Relaxed structures: Sn4Ge2Se3Te3

One point defect at a time was put into Sn4Ge2Se3Te3: Ge vacancy (next to 1 Se and 5 Te); Se vacancy (site 1 of 3). The perfect cell has 24 atoms. Its lattice was held, and the atoms relaxed.

A neutral Ge vacancy (next to 1 Se and 5 Te) in Sn4Ge2Se3Te3 (Pm), 24-atom cell, relaxed in r2SCAN:
23
Lattice="0 -8.5113 0 -7.3699 -4.2557 -0.0068 -0.0115 4.2557 -11.1028" pbc="T T T"
Se -3.684 -6.383 -10.952
Se -0.019 -4.294 -10.918
Se -3.723 -2.128 -10.947
Se -0.019 0.039 -10.918
Sn -4.911 -4.229 -9.537
Sn -4.911 -0.026 -9.537
Sn -1.249 2.128 -9.498
Sn -1.261 -2.128 -9.117
Te -6.179 -6.383 -7.188
Te -2.497 -4.258 -7.206
Te -6.172 -2.128 -7.17
Te -2.497 0.003 -7.206
Ge -0.05 -4.189 -5.801
Ge -3.674 -2.128 -5.806
Ge -0.05 -0.066 -5.801
Te -4.921 -8.503 -3.649
Te -4.921 -4.264 -3.649
Se -1.18 -6.383 -3.486
Se -1.217 -2.128 -3.508
Sn -2.358 -8.496 -2.051
Sn -2.358 -4.271 -2.051
Sn -6.196 -10.639 -2.02
Sn -6.225 -6.383 -1.957

A neutral Ge vacancy (next to 1 Se and 5 Te) in Sn4Ge2Se3Te3 (Pm), 24-atom cell, relaxed in PBEsol:
23
Lattice="0 -8.4539 0 -7.3334 -4.227 0.0163 0.0228 4.227 -10.4919" pbc="T T T"
Se -3.633 -6.34 -10.461
Se -3.673 -2.113 -10.462
Se -0.014 -4.246 -10.413
Se -0.014 0.019 -10.413
Sn -4.836 -4.235 -8.926
Sn -4.836 0.008 -8.926
Sn -1.229 2.113 -8.878
Sn -1.242 -2.113 -8.575
Te -6.116 -6.34 -6.774
Te -2.488 -4.257 -6.809
Te -6.103 -2.113 -6.782
Te -2.488 0.03 -6.809
Ge -0.004 -4.207 -5.318
Ge -3.611 -2.113 -5.27
Ge -0.004 -0.02 -5.318
Te -4.907 -8.441 -3.538
Te -4.907 -4.24 -3.538
Se -1.231 -2.113 -3.463
Se -1.138 -6.34 -3.446
Sn -6.163 -10.567 -1.857
Sn -2.323 -8.423 -1.901
Sn -2.323 -4.258 -1.901
Sn -6.177 -6.34 -1.726

A neutral Se vacancy (site 1 of 3) in Sn4Ge2Se3Te3 (Pm), 24-atom cell, relaxed in r2SCAN:
23
Lattice="0 -8.5113 0 -7.3699 -4.2557 -0.0068 -0.0115 4.2557 -11.1028" pbc="T T T"
Se -7.33 -8.504 -10.796
Se -7.33 -4.258 -10.796
Se -3.696 -2.125 -10.834
Sn -4.928 -4.285 -9.401
Sn -1.246 -2.125 -9.389
Sn -4.928 0.034 -9.401
Sn -1.172 2.13 -9.436
Te -5.947 -2.125 -7.203
Te -6.086 -6.381 -7.12
Te -2.405 -4.289 -7.034
Te -2.405 0.038 -7.034
Ge -3.741 -6.381 -5.668
Ge -7.306 -8.785 -5.637
Ge -7.306 -3.977 -5.637
Ge -3.527 -2.125 -5.552
Te -5.004 -8.602 -3.505
Te -5.004 -4.16 -3.505
Se -1.272 -2.125 -3.41
Sn -7.22 -10.637 -3.222
Sn -2.447 -8.629 -1.89
Sn -6.236 -6.381 -1.894
Sn -2.447 -4.133 -1.89
Se -3.411 -2.125 -0.088

A neutral Se vacancy (site 1 of 3) in Sn4Ge2Se3Te3 (Pm), 24-atom cell, relaxed in PBEsol:
23
Lattice="0 -8.4539 0 -7.3334 -4.227 0.0163 0.0228 4.227 -10.4919" pbc="T T T"
Se -3.602 -2.111 -10.378
Se -7.277 -8.441 -10.264
Se -7.277 -4.235 -10.264
Sn -4.838 -4.253 -8.863
Sn -4.838 0.031 -8.863
Sn -1.235 -2.111 -8.827
Sn -1.153 2.116 -8.849
Te -5.962 -2.111 -6.769
Te -6.058 -6.338 -6.693
Te -2.426 -4.253 -6.679
Te -2.426 0.031 -6.679
Ge -3.764 -6.338 -5.16
Ge -0.014 -4.348 -5.21
Ge -3.573 -2.111 -5.152
Ge -0.014 0.126 -5.21
Se -1.166 -2.111 -3.416
Te -4.918 -8.543 -3.327
Te -4.918 -4.133 -3.327
Sn -7.246 -10.565 -2.876
Sn -2.276 -8.494 -1.835
Sn -2.276 -4.182 -1.835
Sn -6.182 -6.338 -1.699
Se -3.353 -2.111 -0.163
